Relaxed structures: ScNbH2

Biaxial strain was applied to ScNbH2 in the (100) plane. Positive strain is tensile. Indices refer to the conventional cell of the ordered crystal (Pmmm). On the tetragonal axes of the simpler crystal in which Sc and Nb aren't told apart, (100) is of the type {100}. The atoms and the rest of the lattice relaxed, so that the only stress is the imposed one.

ScNbH2 (Pmmm), +1.2% biaxial strain in the (100) plane, relaxed in PBE (VASP):
{"group": "Pmmm", "cell": {"a": 3.049, "b": 3.126, "c": 4.975}, "sites": [["H", "2t", 0.5, 0.5, 0.2601], ["Nb", "1g", 0, 0.5, 0.5], ["Sc", "1b", 0.5, 0, 0]]}

ScNbH2 (Pmmm), +2.4% biaxial strain in the (100) plane, relaxed in PBE (VASP):
{"group": "Pmmm", "cell": {"a": 3.031, "b": 3.164, "c": 5.034}, "sites": [["H", "2t", 0.5, 0.5, 0.2581], ["Nb", "1g", 0, 0.5, 0.5], ["Sc", "1b", 0.5, 0, 0]]}

ScNbH2 (Pmmm), +3.6% biaxial strain in the (100) plane, relaxed in PBE (VASP):
{"group": "Pmmm", "cell": {"a": 3.015, "b": 3.201, "c": 5.093}, "sites": [["H", "2t", 0.5, 0.5, 0.2562], ["Nb", "1g", 0, 0.5, 0.5], ["Sc", "1b", 0.5, 0, 0]]}

ScNbH2 (Pmmm), +3.6% biaxial strain in the (100) plane, other dimensions held, relaxed in PBE (VASP):
{"group": "Pmmm", "cell": {"a": 3.069, "b": 3.201, "c": 5.093}, "sites": [["H", "2t", 0.5, 0.5, 0.26], ["Nb", "1g", 0, 0.5, 0.5], ["Sc", "1b", 0.5, 0, 0]]}
